Relaxed structures: SrLiSn

Biaxial strain was applied to SrLiSn in the (0001) plane. Positive strain is tensile. The atoms and the rest of the lattice relaxed, so that the only stress is the imposed one.

SrLiSn (P63/mmc), +0.5% biaxial strain in the (0001) plane, relaxed in PBEsol (GPAW):
{"group": "P6_3/mmc", "cell": {"a": 5.089, "c": 14.766}, "sites": [["Li", "4f", "1/3", "2/3", 0.121], ["Sn", "4f", "1/3", "2/3", 0.6371], ["Sr", "2a", 0, 0, 0], ["Sr", "2b", 0, 0, 0.25]]}

SrLiSn (P63/mmc), +1% biaxial strain in the (0001) plane, relaxed in PBEsol (GPAW):
{"group": "P6_3/mmc", "cell": {"a": 5.114, "c": 14.727}, "sites": [["Li", "4f", "1/3", "2/3", 0.1207], ["Sn", "4f", "1/3", "2/3", 0.6372], ["Sr", "2a", 0, 0, 0], ["Sr", "2b", 0, 0, 0.25]]}

SrLiSn (P63/mmc), +1.5% biaxial strain in the (0001) plane, relaxed in PBEsol (GPAW):
{"group": "P6_3/mmc", "cell": {"a": 5.139, "c": 14.69}, "sites": [["Li", "4f", "1/3", "2/3", 0.1204], ["Sn", "4f", "1/3", "2/3", 0.6372], ["Sr", "2a", 0, 0, 0], ["Sr", "2b", 0, 0, 0.25]]}

SrLiSn (P63/mmc), +1.5% biaxial strain in the (0001) plane, other dimensions held, relaxed in PBEsol (GPAW):
{"group": "P6_3/mmc", "cell": {"a": 5.139, "c": 14.807}, "sites": [["Li", "4f", "1/3", "2/3", 0.1212], ["Sn", "4f", "1/3", "2/3", 0.6375], ["Sr", "2a", 0, 0, 0], ["Sr", "2b", 0, 0, 0.25]]}
